Relaxed structures: TiSb

In TiSb, every Ti atom was replaced by Cr, Mn or Ta. Each began in the structure of TiSb, and the atoms and the lattice relaxed within its symmetry.

TiSb (P63/mmc), unstable to distortion according to a learned potential, relaxed in PBE:
{"group": "P6_3/mmc", "cell": {"a": 4.051, "c": 6.247}, "sites": [["Sb", "2c", "1/3", "2/3", 0.25], ["Ti", "2a", 0, 0, 0]]}

TaSb (P63/mmc), unstable to distortion according to a learned potential, relaxed in PBE:
{"group": "P6_3/mmc", "cell": {"a": 4.227, "c": 5.965}, "sites": [["Sb", "2c", "1/3", "2/3", 0.25], ["Ta", "2a", 0, 0, 0]]}

CrSb (P63/mmc), held on the lattice of TiSb, spin-polarized, relaxed in PBE:
{"group": "P6_3/mmc", "cell": {"a": 4.051, "c": 6.247}, "sites": [["Cr", "2a", 0, 0, 0], ["Sb", "2c", "1/3", "2/3", 0.25]]}
